Ni3V4O6F6 (C2)

The starting structure is that of Zn3Sb4O6F6 (I-43m), with Sb replaced by V, and Zn replaced by Ni.

VASP relaxed the atoms and the lattice in PBE+U, with PBE PAW potentials (O, F, V_pv, Ni_pv), a 520 eV cutoff, Gaussian smearing of 0.05 eV, U = 3.25 eV on V d, U = 6.2 eV on Ni d and 4×4×4 k-points along the computed cell's own vectors. r2SCAN was run once at that geometry, with no U, from the same starting spins. The spins are collinear and spin–orbit coupling is left out, so no moment has an orbital part. An atom's moment is the part within a sphere round it, so the atoms' moments needn't add up to the cell's. In a test, such moments on V to Ni lay typically 0.2 to 0.4 μB from measured ordered moments. In a test, a search of spin orders like the one below ended with antiparallel spins for three in four known antiferromagnets, and with parallel ones for seven in eight ferromagnets.

Computing times, on virtual CPUs of a shared Intel Xeon server
Method | k-points | Work | Runs | Total CPU time
PBE+U (VASP) | 4×4×4 | 1 cell of 19 atoms, relaxed | 20 | 34 h
r2SCAN (VASP) | 4×4×4 | 1 cell of 19 atoms, fixed geometry | 1 | 2.2 h
A total includes any relaxation, mostly from another method's geometry, and further runs for band edges, spin states, other properties or references, whose cells and meshes can differ.

A machine-learned potential finds that the relaxed structure, once disturbed, distorts and gains about 201 meV per atom or more. The PBE+U formation energy is against the pure elements, each relaxed by the same method but with no U on V or Ni. It includes the fitted corrections of Wang et al. (2021) that the Materials Project uses: −0.687 eV for each O, −0.462 eV for each F, −1.700 eV for each V and −2.541 eV for each Ni. In a test on known compounds, such values lay typically 0.05 eV per atom from measured enthalpies, and over 0.18 in one case of ten. It doesn't show whether the crystal is stable against other compounds.

The crystal is monoclinic, C2 (No. 5), with a = 10.511 Å, b = 7.812 Å, c = 7.912 Å, β = 129.0°. These and the sites are of the conventional cell, and the computed one has 19 atoms.

Element | Site | Position | Spin moment in PBE+U (μB) | Spin moment in r2SCAN (μB)
O | 4c | 0.2711, 0.9755, 0.2201 | 0.04 | 0.06
O | 2a | 0, 0.7464, 0 | 0.00 | 0.02
O | 2a | 0, 0.2491, 0 | 0.04 | 0.06
O | 4c | 0.0507, 0.9897, 0.3001 | −0.04 | −0.06
F | 4c | 0.1043, 0.5560, 0.3339 | 0.04 | 0.06
F | 4c | 0.2610, 0.5501, 0.1709 | 0.00 | 0.00
F | 2b | 0, 0.7577, 1/2 | 0.00 | 0.00
F | 2b | 0, 0.2574, 1/2 | 0.00 | 0.00
V | 4c | 0.1662, 0.8145, 0.2906 | 1.88 | 1.81
V | 4c | 0.3681, 0.6004, 0.0332 | −1.85 | −1.76
Ni | 2b | 0, 0.5149, 1/2 | 1.81 | 1.70
Ni | 2a | 0, 0.4998, 0 | 1.82 | 1.71
Ni | 2b | 0, 0.0023, 1/2 | −1.80 | −1.67

Net spin moment of the 19-atom cell: PBE+U gives 2.00 μB, r2SCAN gives 2.00 μB
Formation energy: PBE+U gives −2.146 eV/atom
Volume: PBE+U gives 13.28 Å³ per atom

In PBE+U the state given has antiparallel spins that don't cancel, and a gap at the computed k-points. Its spins started with sizes of 3 μB on V and 3 μB on Ni. The crystal was first relaxed from a start with parallel spins, and two other patterns of signs were then tried at that geometry. The lower lay 85 meV per atom of Ni or V below the first state, so it was relaxed in its turn and is the one given. The first had parallel spins, with a net moment of 14.00 μB for this cell. An order that wasn't tried may lie lower. The relaxation kept the symmetry of the atoms and their starting spins. Any distortions of under 0.02 Å were then averaged out. The crystal started in the space group I-43m and ended in C2. That change may belong to this one state at 0 K, and need not be seen in a sample.